Relaxed structures: InGaAl3Sb5

Biaxial strain was applied to InGaAl3Sb5 in the (0001) plane. Positive strain is tensile. Indices refer to the conventional cell of the ordered crystal (R3m). The atoms and the rest of the lattice relaxed, so that the only stress is the imposed one.

InGaAl3Sb5 (R3m), relaxed in HSE06 (VASP):
{"group": "R3m", "cell": {"a": 4.411, "c": 54.041}, "sites": [["Al", "3a", 0, 0, 0.3992], ["Al", "3a", 0, 0, 0.6019], ["Al", "3a", 0, 0, 0.798], ["Ga", "3a", 0, 0, 0.0006], ["In", "3a", 0, 0, 0.2004], ["Sb", "3a", 0, 0, 0.0499], ["Sb", "3a", 0, 0, 0.2526], ["Sb", "3a", 0, 0, 0.4487], ["Sb", "3a", 0, 0, 0.6514], ["Sb", "3a", 0, 0, 0.8473]]}

InGaAl3Sb5 (R3m), relaxed in PBEsol (VASP):
{"group": "R3m", "cell": {"a": 4.404, "c": 53.941}, "sites": [["Al", "3a", 0, 0, 0.2019], ["Al", "3a", 0, 0, 0.3981], ["Al", "3a", 0, 0, 0.6009], ["Ga", "3a", 0, 0, 0.9994], ["In", "3a", 0, 0, 0.7995], ["Sb", "3a", 0, 0, 0.1527], ["Sb", "3a", 0, 0, 0.3486], ["Sb", "3a", 0, 0, 0.5513], ["Sb", "3a", 0, 0, 0.7473], ["Sb", "3a", 0, 0, 0.9502]]}

InGaAl3Sb5 (R3m), relaxed in r2SCAN (VASP):
{"group": "R3m", "cell": {"a": 4.417, "c": 54.145}, "sites": [["Al", "3a", 0, 0, 0.3991], ["Al", "3a", 0, 0, 0.6019], ["Al", "3a", 0, 0, 0.798], ["Ga", "3a", 0, 0, 0.0007], ["In", "3a", 0, 0, 0.2005], ["Sb", "3a", 0, 0, 0.0498], ["Sb", "3a", 0, 0, 0.2527], ["Sb", "3a", 0, 0, 0.4487], ["Sb", "3a", 0, 0, 0.6514], ["Sb", "3a", 0, 0, 0.8472]]}

InGaAl3Sb5 (R3m), -3% biaxial strain in the (0001) plane, relaxed in HSE06 (VASP):
{"group": "R3m", "cell": {"a": 4.282, "c": 54.888}, "sites": [["Al", "3a", 0, 0, 0.2016], ["Al", "3a", 0, 0, 0.3976], ["Al", "3a", 0, 0, 0.6005], ["Ga", "3a", 0, 0, 0.999], ["In", "3a", 0, 0, 0.7989], ["Sb", "3a", 0, 0, 0.1533], ["Sb", "3a", 0, 0, 0.3489], ["Sb", "3a", 0, 0, 0.5518], ["Sb", "3a", 0, 0, 0.7477], ["Sb", "3a", 0, 0, 0.9506]]}

InGaAl3Sb5 (R3m), -3% biaxial strain in the (0001) plane, relaxed in PBEsol (VASP):
{"group": "R3m", "cell": {"a": 4.273, "c": 54.879}, "sites": [["Al", "3a", 0, 0, 0.2015], ["Al", "3a", 0, 0, 0.3975], ["Al", "3a", 0, 0, 0.6005], ["Ga", "3a", 0, 0, 0.999], ["In", "3a", 0, 0, 0.7988], ["Sb", "3a", 0, 0, 0.1532], ["Sb", "3a", 0, 0, 0.3489], ["Sb", "3a", 0, 0, 0.5519], ["Sb", "3a", 0, 0, 0.7478], ["Sb", "3a", 0, 0, 0.9508]]}

InGaAl3Sb5 (R3m), -3% biaxial strain in the (0001) plane, relaxed in r2SCAN (VASP):
{"group": "R3m", "cell": {"a": 4.285, "c": 55.012}, "sites": [["Al", "3a", 0, 0, 0.3995], ["Al", "3a", 0, 0, 0.6025], ["Al", "3a", 0, 0, 0.7984], ["Ga", "3a", 0, 0, 0.001], ["In", "3a", 0, 0, 0.2012], ["Sb", "3a", 0, 0, 0.0493], ["Sb", "3a", 0, 0, 0.2523], ["Sb", "3a", 0, 0, 0.4481], ["Sb", "3a", 0, 0, 0.6511], ["Sb", "3a", 0, 0, 0.8467]]}

InGaAl3Sb5 (R3m), -1.5% biaxial strain in the (0001) plane, relaxed in HSE06 (VASP):
{"group": "R3m", "cell": {"a": 4.348, "c": 54.438}, "sites": [["Al", "3a", 0, 0, 0.3993], ["Al", "3a", 0, 0, 0.6021], ["Al", "3a", 0, 0, 0.7982], ["Ga", "3a", 0, 0, 0.0008], ["In", "3a", 0, 0, 0.2007], ["Sb", "3a", 0, 0, 0.0496], ["Sb", "3a", 0, 0, 0.2525], ["Sb", "3a", 0, 0, 0.4485], ["Sb", "3a", 0, 0, 0.6512], ["Sb", "3a", 0, 0, 0.847]]}

InGaAl3Sb5 (R3m), -1.5% biaxial strain in the (0001) plane, relaxed in PBEsol (VASP):
{"group": "R3m", "cell": {"a": 4.339, "c": 54.394}, "sites": [["Al", "3a", 0, 0, 0.3993], ["Al", "3a", 0, 0, 0.6022], ["Al", "3a", 0, 0, 0.7983], ["Ga", "3a", 0, 0, 0.0008], ["In", "3a", 0, 0, 0.2009], ["Sb", "3a", 0, 0, 0.0495], ["Sb", "3a", 0, 0, 0.2525], ["Sb", "3a", 0, 0, 0.4484], ["Sb", "3a", 0, 0, 0.6513], ["Sb", "3a", 0, 0, 0.8471]]}

InGaAl3Sb5 (R3m), -1.5% biaxial strain in the (0001) plane, relaxed in r2SCAN (VASP):
{"group": "R3m", "cell": {"a": 4.351, "c": 54.567}, "sites": [["Al", "3a", 0, 0, 0.3993], ["Al", "3a", 0, 0, 0.6022], ["Al", "3a", 0, 0, 0.7982], ["Ga", "3a", 0, 0, 0.0008], ["In", "3a", 0, 0, 0.2008], ["Sb", "3a", 0, 0, 0.0496], ["Sb", "3a", 0, 0, 0.2525], ["Sb", "3a", 0, 0, 0.4484], ["Sb", "3a", 0, 0, 0.6513], ["Sb", "3a", 0, 0, 0.8469]]}

InGaAl3Sb5 (R3m), +1.5% biaxial strain in the (0001) plane, relaxed in HSE06 (VASP):
{"group": "R3m", "cell": {"a": 4.481, "c": 53.627}, "sites": [["Al", "3a", 0, 0, 0.2021], ["Al", "3a", 0, 0, 0.3984], ["Al", "3a", 0, 0, 0.601], ["Ga", "3a", 0, 0, 0.9996], ["In", "3a", 0, 0, 0.7999], ["Sb", "3a", 0, 0, 0.1524], ["Sb", "3a", 0, 0, 0.3485], ["Sb", "3a", 0, 0, 0.551], ["Sb", "3a", 0, 0, 0.7472], ["Sb", "3a", 0, 0, 0.9499]]}

InGaAl3Sb5 (R3m), +1.5% biaxial strain in the (0001) plane, relaxed in PBEsol (VASP):
{"group": "R3m", "cell": {"a": 4.471, "c": 53.481}, "sites": [["Al", "3a", 0, 0, 0.3989], ["Al", "3a", 0, 0, 0.6016], ["Al", "3a", 0, 0, 0.7979], ["Ga", "3a", 0, 0, 0.0003], ["In", "3a", 0, 0, 0.2002], ["Sb", "3a", 0, 0, 0.05], ["Sb", "3a", 0, 0, 0.2529], ["Sb", "3a", 0, 0, 0.449], ["Sb", "3a", 0, 0, 0.6516], ["Sb", "3a", 0, 0, 0.8477]]}

InGaAl3Sb5 (R3m), +1.5% biaxial strain in the (0001) plane, relaxed in r2SCAN (VASP):
{"group": "R3m", "cell": {"a": 4.484, "c": 53.738}, "sites": [["Al", "3a", 0, 0, 0.399], ["Al", "3a", 0, 0, 0.6017], ["Al", "3a", 0, 0, 0.7979], ["Ga", "3a", 0, 0, 0.0004], ["In", "3a", 0, 0, 0.2002], ["Sb", "3a", 0, 0, 0.0501], ["Sb", "3a", 0, 0, 0.2529], ["Sb", "3a", 0, 0, 0.4489], ["Sb", "3a", 0, 0, 0.6515], ["Sb", "3a", 0, 0, 0.8475]]}

InGaAl3Sb5 (R3m), +3% biaxial strain in the (0001) plane, relaxed in HSE06 (VASP):
{"group": "R3m", "cell": {"a": 4.547, "c": 53.259}, "sites": [["Al", "3a", 0, 0, 0.2022], ["Al", "3a", 0, 0, 0.3986], ["Al", "3a", 0, 0, 0.6011], ["Ga", "3a", 0, 0, 0.9998], ["In", "3a", 0, 0, 0.8002], ["Sb", "3a", 0, 0, 0.1522], ["Sb", "3a", 0, 0, 0.3484], ["Sb", "3a", 0, 0, 0.5508], ["Sb", "3a", 0, 0, 0.747], ["Sb", "3a", 0, 0, 0.9496]]}

InGaAl3Sb5 (R3m), +3% biaxial strain in the (0001) plane, relaxed in PBEsol (VASP):
{"group": "R3m", "cell": {"a": 4.538, "c": 53.048}, "sites": [["Al", "3a", 0, 0, 0.2023], ["Al", "3a", 0, 0, 0.3987], ["Al", "3a", 0, 0, 0.6013], ["Ga", "3a", 0, 0, 0.9999], ["In", "3a", 0, 0, 0.8001], ["Sb", "3a", 0, 0, 0.1521], ["Sb", "3a", 0, 0, 0.3482], ["Sb", "3a", 0, 0, 0.5507], ["Sb", "3a", 0, 0, 0.7469], ["Sb", "3a", 0, 0, 0.9497]]}

InGaAl3Sb5 (R3m), +3% biaxial strain in the (0001) plane, relaxed in r2SCAN (VASP):
{"group": "R3m", "cell": {"a": 4.55, "c": 53.353}, "sites": [["Al", "3a", 0, 0, 0.2022], ["Al", "3a", 0, 0, 0.3986], ["Al", "3a", 0, 0, 0.6012], ["Ga", "3a", 0, 0, 0.9998], ["In", "3a", 0, 0, 0.8001], ["Sb", "3a", 0, 0, 0.1522], ["Sb", "3a", 0, 0, 0.3484], ["Sb", "3a", 0, 0, 0.5508], ["Sb", "3a", 0, 0, 0.747], ["Sb", "3a", 0, 0, 0.9497]]}

InGaAl3Sb5 (R3m), +3% biaxial strain in the (0001) plane, other dimensions held, relaxed in HSE06 (VASP):
{"group": "R3m", "cell": {"a": 4.547, "c": 53.977}, "sites": [["Al", "3a", 0, 0, 0.2021], ["Al", "3a", 0, 0, 0.3985], ["Al", "3a", 0, 0, 0.601], ["Ga", "3a", 0, 0, 0.9996], ["In", "3a", 0, 0, 0.8001], ["Sb", "3a", 0, 0, 0.1523], ["Sb", "3a", 0, 0, 0.3485], ["Sb", "3a", 0, 0, 0.5509], ["Sb", "3a", 0, 0, 0.7472], ["Sb", "3a", 0, 0, 0.9498]]}

InGaAl3Sb5 (R3m), +3% biaxial strain in the (0001) plane, other dimensions held, relaxed in PBEsol (VASP):
{"group": "R3m", "cell": {"a": 4.538, "c": 53.945}, "sites": [["Al", "3a", 0, 0, 0.2021], ["Al", "3a", 0, 0, 0.3985], ["Al", "3a", 0, 0, 0.6011], ["Ga", "3a", 0, 0, 0.9997], ["In", "3a", 0, 0, 0.8], ["Sb", "3a", 0, 0, 0.1522], ["Sb", "3a", 0, 0, 0.3484], ["Sb", "3a", 0, 0, 0.5509], ["Sb", "3a", 0, 0, 0.7472], ["Sb", "3a", 0, 0, 0.9499]]}

InGaAl3Sb5 (R3m), +3% biaxial strain in the (0001) plane, other dimensions held, relaxed in r2SCAN (VASP):
{"group": "R3m", "cell": {"a": 4.55, "c": 54.147}, "sites": [["Al", "3a", 0, 0, 0.2021], ["Al", "3a", 0, 0, 0.3984], ["Al", "3a", 0, 0, 0.601], ["Ga", "3a", 0, 0, 0.9996], ["In", "3a", 0, 0, 0.8], ["Sb", "3a", 0, 0, 0.1524], ["Sb", "3a", 0, 0, 0.3485], ["Sb", "3a", 0, 0, 0.551], ["Sb", "3a", 0, 0, 0.7471], ["Sb", "3a", 0, 0, 0.9499]]}
